Crystal record: CsRbTe (P42/mmc)

CsRbTe was modelled from CsRbTe (P4/nmm) by relaxing it anew from a structure of space group P42/mmc.

Method
We optimised the atoms and lattice with plane-wave r2SCAN in our DFT code, keeping the symmetry. We then ran the hybrid HSE06 (VASP) on the result. For comparison we relaxed it with PBEsol (VASP) and the machine-learned potential PET-OMAD-S.

Computing times, on virtual CPUs of a shared AMD EPYC server
Method | k-points | One run
r2SCAN (our DFT code) | 4×4×3 | not given
PBEsol (VASP) | 4×4×3 | not given
rSCAN (GPAW) | 4×4×3 | 97 s on 2 CPUs
TASK (GPAW) | 4×4×3 | 90 s on 2 CPUs
RS-DDH (VASP) | 3×3×2 | not given
HSE06 (VASP) | 3×3×2 | not given
PET-OMAD-S | n/a | under 1 s on 1 CPU
One run is the wall time to compute the 6-atom cell from scratch, at fixed geometry with those k-points, plus any analysis of its bands, orbitals and charges, which differs between methods. One run of RS-DDH (VASP) leaves out the run for its permittivity.

Spin-orbit coupling is left out of the properties listed below, though the crystal holds Te.

Structure
data_CsRbTe
_symmetry_space_group_name_H-M 'P42/mmc'
_symmetry_Int_Tables_number 131
_cell_length_a 6.214
_cell_length_b 6.214
_cell_length_c 8.761
_cell_angle_alpha 90
_cell_angle_beta 90
_cell_angle_gamma 90
loop_
_atom_site_label
_atom_site_fract_x
_atom_site_fract_y
_atom_site_fract_z
Rb1 0.5 0.5 0.25
Te1 0 0.5 0
Cs1 0 0 0.25

Properties
Property | r2SCAN | HSE06 | PBEsol | PET-OMAD-S
Band gap (eV) | 2.05 | 2.43 | 1.69 | n/a
Formation energy (eV/atom) | −1.218 | n/a | −1.000 | −1.003
Volume per atom (Å³) | 56.39 | n/a | 53.73 | 53.49
Mean static permittivity | 5.9 | n/a | 6.3 | n/a
Bulk modulus (GPa) | n/a | n/a | 12 | 12
Harmonic-mean electron mass (m_e) | 0.330 | n/a | 0.308 | n/a
Harmonic-mean hole mass (m_e) | 2.00 | n/a | 1.74 | n/a

In r2SCAN the gap is indirect; the valence edge is mainly Te p; the conduction edge is mainly Rb s and Cs s. TASK in the program GPAW disagrees on the band gap, giving 4.15 eV. The hybrid RS-DDH in the program VASP disagrees on the band gap, giving 3.38 eV.

Stability
At 0 K, r2SCAN finds no imaginary vibration at the zone centre. In r2SCAN another structure, of space group P4/nmm, lies 9 meV/atom lower.